Relaxed structures: RhSb

In RhSb, every Sb atom was replaced by P, As or Bi. Each began in the structure of RhSb, and the atoms and the lattice relaxed within its symmetry.

RhSb (P63/mmc), relaxed in r2SCAN (our DFT code):
{"group": "P6_3/mmc", "cell": {"a": 3.983, "c": 5.58}, "sites": [["Rh", "2a", 0, 0, 0], ["Sb", "2c", "1/3", "2/3", 0.25]]}

RhSb (P63/mmc), relaxed in PBEsol (our DFT code):
{"group": "P6_3/mmc", "cell": {"a": 3.963, "c": 5.535}, "sites": [["Rh", "2a", 0, 0, 0], ["Sb", "2c", "1/3", "2/3", 0.25]]}

RhSb (P63/mmc), relaxed in BEEF-vdW (VASP):
{"group": "P6_3/mmc", "cell": {"a": 4.026, "c": 5.654}, "sites": [["Rh", "2a", 0, 0, 0], ["Sb", "2c", "1/3", "2/3", 0.25]]}

RhSb (P63/mmc), relaxed in LDA (GPAW):
{"group": "P6_3/mmc", "cell": {"a": 3.936, "c": 5.505}, "sites": [["Rh", "2a", 0, 0, 0], ["Sb", "2c", "1/3", "2/3", 0.25]]}

RhSb (P63/mmc), relaxed in r2SCAN+SOC (our DFT code):
{"group": "P6_3/mmc", "cell": {"a": 3.983, "c": 5.582}, "sites": [["Rh", "2a", 0, 0, 0], ["Sb", "2c", "1/3", "2/3", 0.25]]}

RhSb (P63/mmc), relaxed in HSE06 (our DFT code):
{"group": "P6_3/mmc", "cell": {"a": 3.95, "c": 5.567}, "sites": [["Rh", "2a", 0, 0, 0], ["Sb", "2c", "1/3", "2/3", 0.25]]}

RhSb (P63/mmc), relaxed in HISS (our DFT code):
{"group": "P6_3/mmc", "cell": {"a": 3.931, "c": 5.561}, "sites": [["Rh", "2a", 0, 0, 0], ["Sb", "2c", "1/3", "2/3", 0.25]]}

RhSb (P63/mmc), relaxed in vdW-DF (SIESTA):
{"group": "P6_3/mmc", "cell": {"a": 4.094, "c": 5.766}, "sites": [["Rh", "2a", 0, 0, 0], ["Sb", "2c", "1/3", "2/3", 0.25]]}

RhP (P63/mmc), unstable to distortion according to a learned potential, relaxed in r2SCAN (our DFT code):
{"group": "P6_3/mmc", "cell": {"a": 3.528, "c": 5.355}, "sites": [["P", "2c", "1/3", "2/3", 0.25], ["Rh", "2a", 0, 0, 0]]}

RhP (P63/mmc), unstable to distortion according to a learned potential, relaxed in PBEsol (our DFT code):
{"group": "P6_3/mmc", "cell": {"a": 3.504, "c": 5.323}, "sites": [["P", "2c", "1/3", "2/3", 0.25], ["Rh", "2a", 0, 0, 0]]}

RhP (P63/mmc), unstable to distortion according to a learned potential, relaxed in LDA (GPAW):
{"group": "P6_3/mmc", "cell": {"a": 3.497, "c": 5.298}, "sites": [["P", "2c", "1/3", "2/3", 0.25], ["Rh", "2a", 0, 0, 0]]}

RhP (P63/mmc), unstable to distortion according to a learned potential, relaxed in r2SCAN+SOC (our DFT code):
{"group": "P6_3/mmc", "cell": {"a": 3.528, "c": 5.356}, "sites": [["P", "2c", "1/3", "2/3", 0.25], ["Rh", "2a", 0, 0, 0]]}

RhP (P63/mmc), unstable to distortion according to a learned potential, relaxed in HSE06 (our DFT code):
{"group": "P6_3/mmc", "cell": {"a": 3.504, "c": 5.322}, "sites": [["P", "2c", "1/3", "2/3", 0.25], ["Rh", "2a", 0, 0, 0]]}

RhP (P63/mmc), unstable to distortion according to a learned potential, relaxed in HISS (our DFT code):
{"group": "P6_3/mmc", "cell": {"a": 3.492, "c": 5.312}, "sites": [["P", "2c", "1/3", "2/3", 0.25], ["Rh", "2a", 0, 0, 0]]}

RhAs (P63/mmc), unstable to distortion according to a learned potential, relaxed in r2SCAN (our DFT code):
{"group": "P6_3/mmc", "cell": {"a": 3.691, "c": 5.469}, "sites": [["As", "2c", "1/3", "2/3", 0.25], ["Rh", "2a", 0, 0, 0]]}

RhAs (P63/mmc), unstable to distortion according to a learned potential, relaxed in r2SCAN+SOC (our DFT code):
{"group": "P6_3/mmc", "cell": {"a": 3.691, "c": 5.47}, "sites": [["As", "2c", "1/3", "2/3", 0.25], ["Rh", "2a", 0, 0, 0]]}

RhAs (P63/mmc), unstable to distortion according to a learned potential, relaxed in HSE06 (our DFT code):
{"group": "P6_3/mmc", "cell": {"a": 3.665, "c": 5.442}, "sites": [["As", "2c", "1/3", "2/3", 0.25], ["Rh", "2a", 0, 0, 0]]}

RhAs (P63/mmc), unstable to distortion according to a learned potential, relaxed in HISS (our DFT code):
{"group": "P6_3/mmc", "cell": {"a": 3.648, "c": 5.437}, "sites": [["As", "2c", "1/3", "2/3", 0.25], ["Rh", "2a", 0, 0, 0]]}

RhBi (P63/mmc), relaxed in r2SCAN (our DFT code):
{"group": "P6_3/mmc", "cell": {"a": 4.131, "c": 5.688}, "sites": [["Bi", "2c", "1/3", "2/3", 0.25], ["Rh", "2a", 0, 0, 0]]}

RhBi (P63/mmc), relaxed in BEEF-vdW (VASP):
{"group": "P6_3/mmc", "cell": {"a": 4.207, "c": 5.775}, "sites": [["Bi", "2c", "1/3", "2/3", 0.25], ["Rh", "2a", 0, 0, 0]]}

RhBi (P63/mmc), relaxed in r2SCAN+SOC (our DFT code):
{"group": "P6_3/mmc", "cell": {"a": 4.132, "c": 5.696}, "sites": [["Bi", "2c", "1/3", "2/3", 0.25], ["Rh", "2a", 0, 0, 0]]}

RhBi (P63/mmc), relaxed in HSE06 (our DFT code):
{"group": "P6_3/mmc", "cell": {"a": 4.095, "c": 5.669}, "sites": [["Bi", "2c", "1/3", "2/3", 0.25], ["Rh", "2a", 0, 0, 0]]}

RhBi (P63/mmc), relaxed in HISS (our DFT code):
{"group": "P6_3/mmc", "cell": {"a": 4.073, "c": 5.668}, "sites": [["Bi", "2c", "1/3", "2/3", 0.25], ["Rh", "2a", 0, 0, 0]]}

RhBi (P63/mmc), relaxed in vdW-DF (SIESTA):
{"group": "P6_3/mmc", "cell": {"a": 4.271, "c": 5.85}, "sites": [["Bi", "2c", "1/3", "2/3", 0.25], ["Rh", "2a", 0, 0, 0]]}

RhAs (P63/mmc), held on the lattice of RhSb, relaxed in r2SCAN (our DFT code):
{"group": "P6_3/mmc", "cell": {"a": 3.983, "c": 5.58}, "sites": [["As", "2c", "1/3", "2/3", 0.25], ["Rh", "2a", 0, 0, 0]]}

RhAs (P63/mmc), held on the lattice of RhSb, relaxed in PBEsol (our DFT code):
{"group": "P6_3/mmc", "cell": {"a": 3.963, "c": 5.535}, "sites": [["As", "2c", "1/3", "2/3", 0.25], ["Rh", "2a", 0, 0, 0]]}

RhAs (P63/mmc), held on the lattice of RhSb, relaxed in LDA (GPAW):
{"group": "P6_3/mmc", "cell": {"a": 3.936, "c": 5.507}, "sites": [["As", "2c", "1/3", "2/3", 0.25], ["Rh", "2a", 0, 0, 0]]}

RhAs (P63/mmc), held on the lattice of RhSb, relaxed in r2SCAN+SOC (our DFT code):
{"group": "P6_3/mmc", "cell": {"a": 3.983, "c": 5.582}, "sites": [["As", "2c", "1/3", "2/3", 0.25], ["Rh", "2a", 0, 0, 0]]}

RhAs (P63/mmc), held on the lattice of RhSb, relaxed in HSE06 (our DFT code):
{"group": "P6_3/mmc", "cell": {"a": 3.95, "c": 5.567}, "sites": [["As", "2c", "1/3", "2/3", 0.25], ["Rh", "2a", 0, 0, 0]]}

RhAs (P63/mmc), held on the lattice of RhSb, relaxed in HISS (our DFT code):
{"group": "P6_3/mmc", "cell": {"a": 3.932, "c": 5.56}, "sites": [["As", "2c", "1/3", "2/3", 0.25], ["Rh", "2a", 0, 0, 0]]}
